Relaxed structures: BaMn2As2

Biaxial strain was applied to BaMn2As2 in the (001) plane. Positive strain is tensile. Indices refer to the conventional cell of the ordered crystal (I4/mmm). The atoms and the rest of the lattice relaxed, so that the only stress is the imposed one.

BaMn2As2 (I4/mmm), -1% biaxial strain in the (001) plane, spin-polarized, relaxed in PBEsol (VASP):
{"group": "I4/mmm", "cell": {"a": 3.97, "c": 13.142}, "sites": [["As", "4e", 0, 0, 0.3583], ["Ba", "2a", 0, 0, 0], ["Mn", "4d", 0, 0.5, 0.25]]}

BaMn2As2 (I4/mmm), -0.5% biaxial strain in the (001) plane, spin-polarized, relaxed in PBEsol (VASP):
{"group": "I4/mmm", "cell": {"a": 3.99, "c": 13.084}, "sites": [["As", "4e", 0, 0, 0.3581], ["Ba", "2a", 0, 0, 0], ["Mn", "4d", 0, 0.5, 0.25]]}

BaMn2As2 (I4/mmm), +0.5% biaxial strain in the (001) plane, spin-polarized, relaxed in PBEsol (VASP):
{"group": "I4/mmm", "cell": {"a": 4.03, "c": 12.958}, "sites": [["As", "4e", 0, 0, 0.358], ["Ba", "2a", 0, 0, 0], ["Mn", "4d", 0, 0.5, 0.25]]}

BaMn2As2 (I4/mmm), +1% biaxial strain in the (001) plane, spin-polarized, relaxed in PBEsol (VASP):
{"group": "I4/mmm", "cell": {"a": 4.05, "c": 12.896}, "sites": [["As", "4e", 0, 0, 0.3578], ["Ba", "2a", 0, 0, 0], ["Mn", "4d", 0, 0.5, 0.25]]}

BaMn2As2 (I4/mmm), +1% biaxial strain in the (001) plane, other dimensions held, spin-polarized, relaxed in PBEsol (VASP):
{"group": "I4/mmm", "cell": {"a": 4.05, "c": 13.02}, "sites": [["As", "4e", 0, 0, 0.3574], ["Ba", "2a", 0, 0, 0], ["Mn", "4d", 0, 0.5, 0.25]]}
